Computed properties of Cs2Mg5Sn3 (I4/mmm)

This crystal was built from K2Mg5Sn3 (I4/mmm) by replacing K by Cs.

Structure relaxed by PBEsol in the program VASP. Relaxed separately: the machine-learned potential PET-OMAD-S.

Computing times, on virtual CPUs of a shared server
Method | k-points | One run
PBEsol (VASP) | 6×6×6 | 3.7 min on 2 CPUs
rSCAN (VASP) | 6×6×6 | 13 min on 2 CPUs
PET-OMAD-S | n/a | under 1 s on 1 CPU
One run is the wall time to compute the 10-atom cell from scratch, at fixed geometry with those k-points, plus any analysis of its bands, orbitals and charges, which differs between methods.

The density of states is a broadened average over interpolated bands, and can be 20% or more from the value at the Fermi level itself.

{"space_group": "I4/mmm (No. 139)", "abc_angstrom": [5.035, 5.035, 24.252], "angles": [90, 90, 90], "sites": [["Mg", "8g", 0, 0.5, 0.0738], ["Mg", "2b", 0, 0, 0.5], ["Cs", "4e", 0, 0, 0.1975], ["Sn", "2a", 0, 0, 0], ["Sn", "4e", 0, 0, 0.368]]}

Property | PBEsol | PET-OMAD-S
Formation energy (eV/atom) | −0.261 | −0.255
Volume per atom (Å³) | 30.74 | 30.69
Bulk modulus (GPa) | n/a | 21
Density of states at E_F (states/eV per atom) | 0.23 | n/a

It has no band gap in PBEsol, and the states at the Fermi level are mainly Sn p. With 9×9×9 k-points in place of 6×6×6, PBEsol gives a density of states at E_F of 0.29 states/eV per atom.

At 0 K, PET-OMAD-S finds it unstable, with imaginary vibration at the zone centre (down to 31i cm⁻¹).